Computed properties of Sc2AuTl (P4/mmm)

Sc2AuTl was built from Sc2AuIn (P4/mmm) by replacing In by Tl.

Method
The geometry is from r2SCAN (our DFT code, 500 eV cutoff) under symmetry constraints. Values from the hybrid HSE06 (our DFT code), PBEsol (our DFT code) and the hybrid HISS+SOC (our DFT code) follow a separate relaxation.

Computing times, on virtual CPUs of a shared AMD EPYC server
Method | k-points | One run
r2SCAN (our DFT code) | 12×12×6 | 38 s on 1 CPU
r2SCAN (VASP) | 12×12×6 | not given
PBEsol (our DFT code) | 12×12×6 | 23 s on 1 CPU
r2SCAN+SOC (our DFT code) | 12×12×6 | 75 s on 1 CPU
mBEEF (VASP) | 12×12×6 | not given
HSE06 (our DFT code) | 10×10×5 | 40 s on 4 CPUs
HISS+SOC (our DFT code) | 10×10×5 | 2.1 min on 12 CPUs
One run is the wall time to compute the 4-atom cell from scratch, at fixed geometry with those k-points, plus any analysis of its bands, orbitals and charges, which differs between methods.

The Fermi velocity is from interpolated bands, which at times puts it 10 to 20% too low. HSE06 tends to make a metal's bands too wide and its moments too large, so a GGA is often nearer to measurement. HISS+SOC tends to make a metal's bands too wide and its moments too large, so a GGA is often nearer to measurement. HISS is a doubly range-separated hybrid on PBE, with exact exchange only at middle range. The density of states is a broadened average over interpolated bands, and can be 20% or more from the value at the Fermi level itself.

Structure
The crystal is tetragonal (P4/mmm). Its primitive cell in JSON:
{"lattice_angstrom": [[3.4427, 0.0, 0.0], [0.0, 3.4427, 0.0], [0.0, 0.0, 7.1648]], "species": ["Sc", "Sc", "Tl", "Au"], "fractional": [[0.0, 0.0, 0.2284], [0.0, 0.0, 0.7716], [0.5, 0.5, 0.5], [0.5, 0.5, 0.0]]}

Properties
Property | r2SCAN | HSE06 | PBEsol | HISS+SOC
Formation energy (eV/atom) | −0.619 | −0.604 | −0.598 | n/a
Volume per atom (Å³) | 21.23 | 21.40 | 20.66 | 21.13
Bulk modulus (GPa) | 88 | 85 | 89 | n/a
Density of states at E_F (states/eV per atom) | 0.72 | 0.49 | 0.86 | 0.41
Shear modulus (GPa) | 34 | n/a | 31 | n/a
Debye temperature from elasticity (K) | 226 | n/a | 217 | n/a
Highest phonon at Γ (cm⁻¹) | n/a | 221 | 225 | n/a
Mean Fermi velocity (10⁵ m/s) | 3.9 | 4.9 | 3.3 | 5.6

It has no band gap in r2SCAN, and the states at the Fermi level are mainly Sc d. It has none in HSE06 or HISS+SOC either.

Stability
At 0 K, PBEsol finds no imaginary vibration at the zone centre.